Orthorhombic RbKGaF5 from first principles

RbKGaF5 was built from RbKAlF5 (Pmmm) by replacing Al by Ga.

How was it computed?
Our DFT code relaxed the cell in r2SCAN, with our DFT code's soft PAW datasets, plane waves to 500 eV, Gaussian smearing of 0.02 eV. That geometry also served for the hybrid HSE06 (our DFT code) and the hybrid HISS+SOC (our DFT code). A copy was also relaxed with PBEsol (our DFT code).

Computing times, on virtual CPUs of a shared AMD EPYC server
Method | k-points | One run
r2SCAN (our DFT code) | 7×4×4 | 38 s on 1 CPU
PBEsol (our DFT code) | 7×4×4 | 21 s on 1 CPU
TM (VASP) | 7×4×4 | not given
HSE06 (our DFT code) | 4×3×2 | 38 s on 1 CPU
HISS+SOC (our DFT code) | 4×3×2 | 2.6 min on 2 CPUs
HSE06+BSE (VASP) | 5×3×3 | not given
One run is the wall time to compute the 8-atom cell from scratch, at fixed geometry with those k-points, plus any analysis of its bands, orbitals and charges, which differs between methods. The time of a method with +BSE in its name includes its semilocal bands and screening, but not the run whose gap it borrows.

HISS is a doubly range-separated hybrid on PBE, with exact exchange only at middle range.

Where are the atoms?
data_RbKGaF5
_symmetry_space_group_name_H-M 'Pmmm'
_symmetry_Int_Tables_number 47
_cell_length_a 3.88
_cell_length_b 5.894
_cell_length_c 6.211
_cell_angle_alpha 90
_cell_angle_beta 90
_cell_angle_gamma 90
loop_
_atom_site_label
_atom_site_fract_x
_atom_site_fract_y
_atom_site_fract_z
F1 0 0 0.5
F2 0.5 0.2251 0.2883
Ga1 0.5 0 0.5
K1 0 0.5 0.5
Rb1 0 0 0

Ga has 6 F at 1.87 to 1.94 Å.

What is known of its stability?
At 0 K, r2SCAN finds no imaginary vibration at the zone centre, though the machine-learned potential PET-MAD-S 1.6 finds a vibration that is very soft or unstable.

What does the calculation predict?
Property | Method and value
Band gap (eV) | r2SCAN gives 6.67, HSE06 gives 7.97, PBEsol gives 5.73, HISS+SOC gives 9.13
Formation energy (eV/atom) | r2SCAN gives −3.046, PBEsol gives −2.803
Volume per atom (Å³) | r2SCAN gives 17.76, PBEsol gives 17.85
Mean static permittivity | r2SCAN gives 5.8, PBEsol gives 7.0
Bulk modulus (GPa) | PBEsol gives 25
Harmonic-mean electron mass (m_e) | r2SCAN gives 0.577, PBEsol gives 0.583
Mean electronic permittivity | r2SCAN gives 1.91, PBEsol gives 1.99

In r2SCAN the gap is nearly direct; the valence edge is mainly F p. Excitons were added by the Bethe-Salpeter equation (HSE06+BSE, in VASP), on PBEsol bands moved rigidly to the gap of HSE06. In tests, such excitons' binding energies lay up to 35% above those of published calculations. The ions are held still. In a polar crystal their screening weakens the real binding, at times severalfold if it is well under 1 eV. The equation's k-mesh and limited bands can put its refractive index 5% off, or 10% near the absorption edge. HSE06's gap is often 1 to 3 eV too narrow in a wide-gap crystal, and about 1 eV in a thin film, which puts the excitons too low by as much, and an index up to 15% too high. In HSE06+BSE, the lowest direct exciton's binding energy is 2.22 eV, the lowest bright exciton's energy is 6.35 eV and the mean refractive index at 589 nm is 1.47. The binding energy counts from the smallest direct gap, and that exciton is dark or weak.